Orthorhombic Sn5ZrMn4O15 from first principles

The starting structure is that of Pb5ZrTi4O15 (Cmm2), with Ti replaced by Mn, and Pb replaced by Sn.

Method
VASP relaxed the atoms and the lattice in PBE+U, with PBE PAW potentials (O, Mn_pv, Zr_sv, Sn_d), a 520 eV cutoff, Gaussian smearing of 0.05 eV, U = 3.9 eV on Mn d and 5×4×4 k-points along the computed cell's own vectors. r2SCAN was run once at that geometry, with no U, from the same starting spins. The spins are collinear and spin–orbit coupling is left out, so no moment has an orbital part. An atom's moment is the part within a sphere round it, so the atoms' moments needn't add up to the cell's. In a test, such moments on V to Ni lay typically 0.2 to 0.4 μB from measured ordered moments. In a test, a search of spin orders like the one below ended with antiparallel spins for three in four known antiferromagnets, and with parallel ones for seven in eight ferromagnets.

Computing times, on virtual CPUs of a shared server
Method | k-points | Work | Runs | Total CPU time
PBE+U (VASP) | 5×4×4 | 1 cell of 25 atoms, relaxed | 5 | 3.2 h
r2SCAN (VASP) | 5×4×4 | 1 cell of 25 atoms, fixed geometry | 1 | 85 min
A total includes any relaxation, mostly from another method's geometry, and further runs for band edges, spin states, other properties or references, whose cells and meshes can differ.

A machine-learned potential finds that the relaxed structure, once disturbed, distorts and gains about 48 meV per atom or more. The atoms moved far, or the cell changed much in shape, as it relaxed. So its bonds may not be those of the starting structure. The PBE+U formation energy is against the pure elements, each relaxed by the same method but with no U on Mn. It includes the fitted corrections of Wang et al. (2021) that the Materials Project uses: −0.687 eV for each O and −1.668 eV for each Mn. In a test on known compounds, such values lay typically 0.05 eV per atom from measured enthalpies, and over 0.18 in one case of ten. It doesn't show whether the crystal is stable against other compounds.

Results
Property | Method and value
Net spin moment of the 25-atom cell | PBE+U gives 16.00 μB, r2SCAN gives 16.00 μB
Formation energy | PBE+U gives −1.949 eV/atom
Volume | PBE+U gives 13.85 Å³ per atom

In PBE+U the state given has parallel spins, and a gap at the computed k-points. Its spins started with sizes of 5 μB on Mn. The crystal was first relaxed from a start with parallel spins, and two other patterns of signs were then tried at that geometry. The first state is the one given. The nearest other had antiparallel spins that cancel, and lay 17 meV per atom of Mn above it. An order that wasn't tried may lie lower. The relaxation kept the symmetry of the atoms and their starting spins. Any distortions of under 0.02 Å were then averaged out.

Structure
The crystal is orthorhombic, Cmm2 (No. 35), with a = 5.384 Å, b = 26.228 Å, c = 4.904 Å. These and the sites are of the conventional cell, and the computed one has 25 atoms.

Element | Site | Position | Spin moment in PBE+U (μB) | Spin moment in r2SCAN (μB)
O | 8f | 0.2520, 0.1545, 0.3256 | −0.08 | −0.04
O | 4c | 1/4, 1/4, 0.3241 | −0.06 | −0.02
O | 8f | 0.2430, 0.0538, 0.3809 | −0.03 | −0.01
O | 4e | 0, 0.2759, 0.8621 | 0.05 | 0.10
O | 4e | 0, 0.1396, 0.8451 | 0.05 | 0.09
O | 2b | 0, 1/2, 0.9177 | −0.02 | −0.02
Mn | 4e | 0, 0.1078, 0.4648 | 3.88 | 3.72
Mn | 4e | 0, 0.2980, 0.4653 | 3.93 | 3.76
Zr | 2b | 0, 1/2, 0.5283 | 0.02 | 0.03
Sn | 4e | 0, 0.3959, 0.0640 | 0.01 | 0.01
Sn | 2a | 0, 0, 0.1145 | 0.01 | 0.01
Sn | 4e | 0, 0.2056, 0.0507 | 0.05 | 0.06